Computed properties of MgPbSn2O6 (P4/mmm)

This crystal was modelled from CaPbSn2O6 (P4/mmm; itself made from PbTiO3 by substitution) by replacing Ca by Mg.

PBEsol: plane-wave DFT (VASP), gave the structure
MACE-MPA-0: machine-learned potential, relaxed for itself
TPSS: meta-GGA DFT (VASP), at the PBEsol geometry
PBE: plane-wave DFT (GPAW), at the PBEsol geometry

Computing times, on virtual CPUs of a shared server
Method | k-points | One run
PBEsol (VASP) | 6×6×3 | not given
PBE (GPAW) | 6×6×3 | 2.9 min on 2 CPUs
TPSS (VASP) | 6×6×3 | not given
MACE-MPA-0 | n/a | under 1 s on 1 CPU
One run is the wall time to compute the 10-atom cell from scratch, at fixed geometry with those k-points, plus any analysis of its bands, orbitals and charges, which differs between methods.

A machine-learned potential finds that this structure, once disturbed, distorts and gains at least 243 meV per atom. Spin-orbit coupling is left out of the properties listed below, though the crystal holds Pb.

The crystal is tetragonal (P4/mmm). Its primitive cell in POSCAR format:
MgPbSn2O6
1.0
4.0321 0 0
0 4.0321 0
0 0 8.054
O Mg Sn Pb
6 1 2 1
Direct
0 0.5 0.2376
0.5 0 0.2376
0.5 0.5 0
0 0.5 0.7624
0.5 0 0.7624
0.5 0.5 0.5
0 0 0
0.5 0.5 0.2459
0.5 0.5 0.7541
0 0 0.5

Sn has 6 O at 1.98 to 2.05 Å.

At 0 K, MACE-MPA-0 finds it unstable, with imaginary vibration at the zone centre (down to 212i cm⁻¹).

Band gap (eV): PBEsol gives 1.63, TPSS gives 1.96, PBE gives 1.77
Formation energy (eV/atom): PBEsol gives −1.519, MACE-MPA-0 gives −1.573
Volume per atom (Å³): PBEsol gives 13.09, MACE-MPA-0 gives 13.41
Harmonic-mean electron mass (m_e): PBEsol gives 0.265

In PBEsol the gap is indirect; the valence edge is mainly O p; the conduction edge is mainly Sn s and O s. Local-orbital PBE in the program CP2K disagrees on the band gap, giving 0.82 eV.